Relaxed structures: In2Al2NAs3

In In2Al2NAs3, a fraction x of the As atoms was replaced by P. Every composition used one cell of 16 atoms with 6 of these sites, and the atoms and the lattice relaxed.

In4Al4N2As5P (Cm), relaxed in PBEsol (VASP):
{"group": "Cm", "cell": {"a": 13.407, "b": 7.955, "c": 7.862, "beta": 125.63}, "sites": [["Al", "4b", 0.3897, 0.2555, 0.594], ["Al", "4b", 0.3918, 0.2507, 0.1872], ["As", "2a", 0.2648, 0.5, 0.0172], ["As", "2a", 0.2659, 0, 0.0191], ["As", "2a", 0.2672, 0, 0.5137], ["As", "4b", 0.4732, 0.2485, 0.9725], ["In", "2a", 0.1055, 0, 0.6047], ["In", "2a", 0.1066, 0.5, 0.603], ["In", "2a", 0.1167, 0, 0.1185], ["In", "2a", 0.1205, 0.5, 0.1271], ["N", "4b", 0.4884, 0.2518, 0.488], ["P", "2a", 0.2667, 0.5, 0.5134]]}

In4Al4N2As3P3 (Cm), relaxed in PBEsol (VASP):
{"group": "Cm", "cell": {"a": 13.307, "b": 7.848, "c": 7.801, "beta": 125.62}, "sites": [["Al", "4b", 0.3874, 0.2506, 0.5929], ["Al", "4b", 0.3895, 0.2554, 0.1835], ["As", "2a", 0.2652, 0, 0.0179], ["As", "4b", 0.4738, 0.2484, 0.973], ["In", "2a", 0.1072, 0, 0.6039], ["In", "2a", 0.1084, 0.5, 0.6076], ["In", "2a", 0.1203, 0, 0.1276], ["In", "2a", 0.1242, 0.5, 0.1251], ["N", "4b", 0.4875, 0.2514, 0.4871], ["P", "2a", 0.2652, 0.5, 0.017], ["P", "2a", 0.2659, 0.5, 0.5132], ["P", "2a", 0.2671, 0, 0.5146]]}

In4Al4N2AsP5 (Imm2), relaxed in PBEsol (VASP):
{"group": "Imm2", "cell": {"a": 7.707, "b": 7.786, "c": 10.726}, "sites": [["Al", "4c", 0.2069, 0.5, 0.3868], ["Al", "4c", 0.2123, 0, 0.3892], ["As", "2a", 0, 0, 0.9745], ["In", "4d", 0, 0.2496, 0.6087], ["In", "4d", 0, 0.2539, 0.1212], ["N", "2a", 0, 0, 0.4871], ["N", "2b", 0, 0.5, 0.4876], ["P", "2b", 0, 0.5, 0.9771], ["P", "8e", 0.2475, 0.2498, 0.2655]]}

In2Al2NP3 (Amm2), relaxed in r2SCAN (VASP):
{"group": "Amm2", "cell": {"a": 3.891, "b": 7.63, "c": 10.775}, "sites": [["Al", "4e", 0.5, 0.2146, 0.6121], ["In", "2a", 0, 0, 0.3919], ["In", "2a", 0, 0, 0.88], ["N", "2b", 0.5, 0, 0.5153], ["P", "2b", 0.5, 0, 0.0196], ["P", "4d", 0, 0.248, 0.7345]]}

In2Al2NP3 (Amm2), relaxed in PBEsol (VASP):
{"group": "Amm2", "cell": {"a": 3.884, "b": 7.643, "c": 10.687}, "sites": [["Al", "4e", 0.5, 0.2128, 0.6114], ["In", "2a", 0, 0, 0.3915], ["In", "2a", 0, 0, 0.8813], ["N", "2b", 0.5, 0, 0.5128], ["P", "2b", 0.5, 0, 0.0223], ["P", "4d", 0, 0.2475, 0.7346]]}
